Relaxed structures: ZnO

In ZnO, one Zn atom in 16 was replaced by Ru, Sn or Pb. All runs used one cell of 32 atoms, in which the atoms and the lattice relaxed.

Ru substituting for Zn in ZnO (F-43m), 1 in 16, spin-polarized, relaxed in r2SCAN:
{"group": "I-43m", "cell": {"a": 9.163}, "sites": [["O", "8c", 0.1331, 0.1331, 0.1331], ["O", "24g", 0.124, 0.124, 0.6254], ["Ru", "2a", 0, 0, 0], ["Zn", "6b", 0, 0, 0.5], ["Zn", "24g", 0.0016, 0.2529, 0.7471]]}

Ru substituting for Zn in ZnO (F-43m), 1 in 16, spin-polarized, relaxed in PBEsol:
{"group": "I-43m", "cell": {"a": 9.148}, "sites": [["O", "8c", 0.1322, 0.1322, 0.1322], ["O", "24g", 0.1242, 0.1242, 0.6251], ["Ru", "2a", 0, 0, 0], ["Zn", "6b", 0, 0, 0.5], ["Zn", "24g", 0.0021, 0.2525, 0.7475]]}

Ru substituting for Zn in ZnO (F-43m), 1 in 16, spin-polarized, relaxed in r2SCAN+rVV10:
{"group": "I-43m", "cell": {"a": 9.135}, "sites": [["O", "8c", 0.1332, 0.1332, 0.1332], ["O", "24g", 0.124, 0.124, 0.6254], ["Ru", "2a", 0, 0, 0], ["Zn", "6b", 0, 0, 0.5], ["Zn", "24g", 0.0017, 0.2529, 0.7471]]}

Sn substituting for Zn in ZnO (F-43m), 1 in 16, relaxed in r2SCAN:
{"group": "I-43m", "cell": {"a": 9.196}, "sites": [["O", "8c", 0.1361, 0.1361, 0.1361], ["O", "24g", 0.1236, 0.1236, 0.6249], ["Sn", "2a", 0, 0, 0], ["Zn", "6b", 0, 0, 0.5], ["Zn", "24g", 0.0024, 0.2541, 0.7459]]}

Sn substituting for Zn in ZnO (F-43m), 1 in 16, relaxed in PBEsol:
{"group": "I-43m", "cell": {"a": 9.186}, "sites": [["O", "8c", 0.1353, 0.1353, 0.1353], ["O", "24g", 0.1238, 0.1238, 0.6248], ["Sn", "2a", 0, 0, 0], ["Zn", "6b", 0, 0, 0.5], ["Zn", "24g", 0.0028, 0.2541, 0.7459]]}

Sn substituting for Zn in ZnO (F-43m), 1 in 16, relaxed in r2SCAN+rVV10:
{"group": "I-43m", "cell": {"a": 9.167}, "sites": [["O", "8c", 0.1361, 0.1361, 0.1361], ["O", "24g", 0.1236, 0.1236, 0.6249], ["Sn", "2a", 0, 0, 0], ["Zn", "6b", 0, 0, 0.5], ["Zn", "24g", 0.0025, 0.2541, 0.7459]]}

Pb substituting for Zn in ZnO (F-43m), 1 in 16, relaxed in r2SCAN:
{"group": "I-43m", "cell": {"a": 9.215}, "sites": [["O", "8c", 0.1451, 0.1451, 0.1451], ["O", "24g", 0.1221, 0.1221, 0.6265], ["Pb", "2a", 0, 0, 0], ["Zn", "6b", 0, 0, 0.5], ["Zn", "24g", 0.0008, 0.2554, 0.7446]]}

Pb substituting for Zn in ZnO (F-43m), 1 in 16, relaxed in PBEsol:
{"group": "I-43m", "cell": {"a": 9.204}, "sites": [["O", "8c", 0.1445, 0.1445, 0.1445], ["O", "24g", 0.1223, 0.1223, 0.6263], ["Pb", "2a", 0, 0, 0], ["Zn", "6b", 0, 0, 0.5], ["Zn", "24g", 0.0011, 0.2553, 0.7447]]}

Pb substituting for Zn in ZnO (F-43m), 1 in 16, relaxed in r2SCAN+rVV10:
{"group": "I-43m", "cell": {"a": 9.185}, "sites": [["O", "8c", 0.1452, 0.1452, 0.1452], ["O", "24g", 0.1221, 0.1221, 0.6265], ["Pb", "2a", 0, 0, 0], ["Zn", "6b", 0, 0, 0.5], ["Zn", "24g", 0.001, 0.2554, 0.7446]]}
